Crystal record: Mg2Hg5STe6 (Cm)

This crystal was built from Mg2Cd5STe6 (Cm; itself made from CdTe by substitution) by replacing Cd by Hg.

VASP relaxed the cell in HSE06, with PBE PAW potentials (Mg, S, Te_GW, Hg), a 450 eV cutoff, Gaussian smearing of 0.02 eV, 25% exact exchange screened at 0.2 1/Å, and energies, forces and stresses corrected to twice the k-points along each axis by r2SCAN's change. A copy was also relaxed with r2SCAN (VASP).

Computing times, on virtual CPUs of a shared Intel Xeon server
Method | k-points | One run
HSE06 (VASP) | 3×2×3 | 7.6 min on 16 CPUs
r2SCAN (VASP) | 6×4×6 | 6.4 min on 16 CPUs
mTASK (VASP) | 6×4×6 | 8.7 min on 8 CPUs
PBE0-1/3 (VASP) | 3×2×3 | 5.6 min on 16 CPUs
One run is the wall time to compute the 14-atom cell from scratch, at fixed geometry with those k-points, plus any analysis of its bands, orbitals and charges, which differs between methods. Semilocal runs correct the energies, forces and stresses of HSE06 (VASP) for a coarse k-mesh, and a single run's time leaves them out.

Spin-orbit coupling is left out of the properties listed below, though the crystal holds Hg and Te. The formation energy's elemental references include the S8 molecule. The HSE06 k-mesh is coarse, which can put its gap about 0.1 eV off.

The crystal is monoclinic (Cm). Its primitive cell in fractional coordinates:
a, b, c = 4.57, 6.394, 16.445 Å; α, β, γ = 101.31°, 97.99°, 90°
Mg 0.5619 0.5495 0.1237
Mg 0.2883 0.2852 0.5767
S 0.5015 0.2541 0.0029
Hg 0.002 0.0339 0.0041
Hg 0.1423 0.136 0.2846
Hg 0.7109 0.7043 0.4218
Hg 0.8569 0.8528 0.7139
Hg 0.4367 0.4337 0.8733
Te 0.0686 0.8094 0.1372
Te 0.6371 0.3902 0.2743
Te 0.2156 0.9674 0.4312
Te 0.7849 0.5268 0.5697
Te 0.3611 0.1169 0.7222
Te 0.9322 0.6898 0.8644

At 0 K, the machine-learned potential PET-MAD-S 1.6 finds no imaginary vibration in a supercell of 56 atoms.

Property | Method and value
Band gap (eV) | HSE06 gives 0.67, r2SCAN gives 0.26
Formation energy (eV/atom) | HSE06 gives −0.486, r2SCAN gives −0.441
Volume per atom (Å³) | HSE06 gives 33.32, r2SCAN gives 33.43

In HSE06 the valence edge is mainly Te p; the conduction edge is mainly Hg s and Te s. PBE0-1/3 typically makes a semiconductor's gap 1.1 eV too wide. The hybrid PBE0-1/3 in the program VASP disagrees on the band gap, giving 1.74 eV. PBEsol in the program VASP disagrees on the band gap, giving 0.00 eV.